Relaxed structures: Au

One point defect at a time was put into pure Au: Au vacancy; B interstitial; N interstitial. The perfect cell has 27 atoms. Its lattice was held, and the atoms relaxed.

A neutral Au vacancy in Au (Fm-3m), 27-atom cell, relaxed in PBE (VASP):
{"group": "Fm-3m", "cell": {"a": 12.464}, "sites": [["Au", "24e", 0, 0, 0.3325], ["Au", "32f", 0.167, 0.167, 0.333], ["Au", "48h", 0, 0.1634, 0.1634]]}

A neutral B interstitial in Au (Fm-3m), 27-atom cell, relaxed in PBE (VASP):
{"group": "Fm-3m", "cell": {"a": 12.464}, "sites": [["Au", "4a", 0, 0, 0], ["Au", "24e", 0, 0, 0.3261], ["Au", "32f", 0.1674, 0.1674, 0.3326], ["Au", "48h", 0, 0.1666, 0.1666], ["B", "4b", 0, 0, 0.5]]}

A neutral N interstitial in Au (Fm-3m), 27-atom cell, relaxed in PBE (VASP):
{"group": "F-43m", "cell": {"a": 12.464}, "sites": [["Au", "4c", 0.25, 0.25, 0.25], ["Au", "16e", 0.0831, 0.0831, 0.9169], ["Au", "16e", 0.0945, 0.0945, 0.5945], ["Au", "24g", 0.0826, 0.25, 0.75], ["Au", "48h", 0.0837, 0.0837, 0.249], ["N", "4b", 0, 0, 0.5]]}
